Relaxed structures: RhPdIn2

One point defect at a time was put into RhPdIn2: Pd-on-Rh antisite; Pd-on-In antisite; C interstitial. The perfect cell has 32 atoms. Its lattice was held, and the atoms relaxed.

RhPdIn2 (P4/mmm), relaxed in PBEsol:
{"group": "P4/mmm", "cell": {"a": 3.133, "c": 6.796}, "sites": [["In", "2h", 0.5, 0.5, 0.2447], ["Pd", "1b", 0, 0, 0.5], ["Rh", "1a", 0, 0, 0]]}

A neutral Pd-on-Rh antisite in RhPdIn2 (P4/mmm), 32-atom cell, relaxed in r2SCAN:
{"group": "I4/mmm", "cell": {"a": 8.937, "c": 13.585}, "sites": [["In", "16n", 0, 0.2496, 0.3785], ["In", "16n", 0, 0.2515, 0.1234], ["Pd", "2a", 0, 0, 0], ["Pd", "4d", 0, 0.5, 0.25], ["Pd", "4e", 0, 0, 0.2508], ["Pd", "8f", 0.25, 0.25, 0.25], ["Rh", "2b", 0, 0, 0.5], ["Rh", "4c", 0, 0.5, 0], ["Rh", "8h", 0.2487, 0.2487, 0]]}

A neutral Pd-on-Rh antisite in RhPdIn2 (P4/mmm), 32-atom cell, relaxed in PBEsol:
{"group": "I4/mmm", "cell": {"a": 8.86, "c": 13.592}, "sites": [["In", "16n", 0, 0.2497, 0.3783], ["In", "16n", 0, 0.2514, 0.1237], ["Pd", "2a", 0, 0, 0], ["Pd", "4d", 0, 0.5, 0.25], ["Pd", "4e", 0, 0, 0.2509], ["Pd", "8f", 0.25, 0.25, 0.25], ["Rh", "2b", 0, 0, 0.5], ["Rh", "4c", 0, 0.5, 0], ["Rh", "8h", 0.2485, 0.2485, 0]]}

A neutral Pd-on-In antisite in RhPdIn2 (P4/mmm), 32-atom cell, relaxed in r2SCAN:
{"group": "I4mm", "cell": {"a": 8.937, "c": 13.585}, "sites": [["In", "2a", 0, 0, 0.3754], ["In", "2a", 0, 0, 0.6222], ["In", "2a", 0, 0, 0.8794], ["In", "4b", 0, 0.5, 0.1212], ["In", "4b", 0, 0.5, 0.3781], ["In", "8c", 0.2379, 0.2379, 0.122], ["In", "8c", 0.2493, 0.2493, 0.3778], ["Pd", "2a", 0, 0, 0.1277], ["Pd", "8d", 0, 0.2492, 0.7464], ["Pd", "8d", 0, 0.2549, 0.2552], ["Rh", "8d", 0, 0.2488, 0.5031], ["Rh", "8d", 0, 0.2517, 0.9946]]}

A neutral Pd-on-In antisite in RhPdIn2 (P4/mmm), 32-atom cell, relaxed in PBEsol:
{"group": "I4mm", "cell": {"a": 8.86, "c": 13.592}, "sites": [["In", "2a", 0, 0, 0.3756], ["In", "2a", 0, 0, 0.6227], ["In", "2a", 0, 0, 0.8779], ["In", "4b", 0, 0.5, 0.1213], ["In", "4b", 0, 0.5, 0.3781], ["In", "8c", 0.2381, 0.2381, 0.1224], ["In", "8c", 0.2494, 0.2494, 0.3776], ["Pd", "2a", 0, 0, 0.1273], ["Pd", "8d", 0, 0.2498, 0.7466], ["Pd", "8d", 0, 0.2542, 0.2548], ["Rh", "8d", 0, 0.2489, 0.5031], ["Rh", "8d", 0, 0.2505, 0.9949]]}

A neutral C interstitial in RhPdIn2 (P4/mmm), 32-atom cell, relaxed in r2SCAN:
{"group": "Fmmm", "cell": {"a": 12.638, "b": 12.638, "c": 13.585}, "sites": [["C", "4a", 0, 0, 0], ["In", "16n", 0.1256, 0, 0.3808], ["In", "16n", 0.1305, 0, 0.1292], ["In", "32p", 0.1263, 0.2455, 0.3758], ["Pd", "16k", 0.25, 0.127, 0.25], ["Pd", "16m", 0, 0.1226, 0.2506], ["Rh", "8h", 0, 0.1215, 0.5], ["Rh", "8h", 0, 0.1461, 0], ["Rh", "16o", 0.2441, 0.1258, 0]]}

A neutral C interstitial in RhPdIn2 (P4/mmm), 32-atom cell, relaxed in PBEsol:
{"group": "Fmmm", "cell": {"a": 12.531, "b": 12.531, "c": 13.592}, "sites": [["C", "4a", 0, 0, 0], ["In", "16n", 0.1257, 0, 0.3805], ["In", "16n", 0.1301, 0, 0.1288], ["In", "32p", 0.1264, 0.2455, 0.3752], ["Pd", "16k", 0.25, 0.1264, 0.25], ["Pd", "16m", 0, 0.1227, 0.2503], ["Rh", "8h", 0, 0.1215, 0.5], ["Rh", "8h", 0, 0.147, 0], ["Rh", "16o", 0.2441, 0.1261, 0]]}
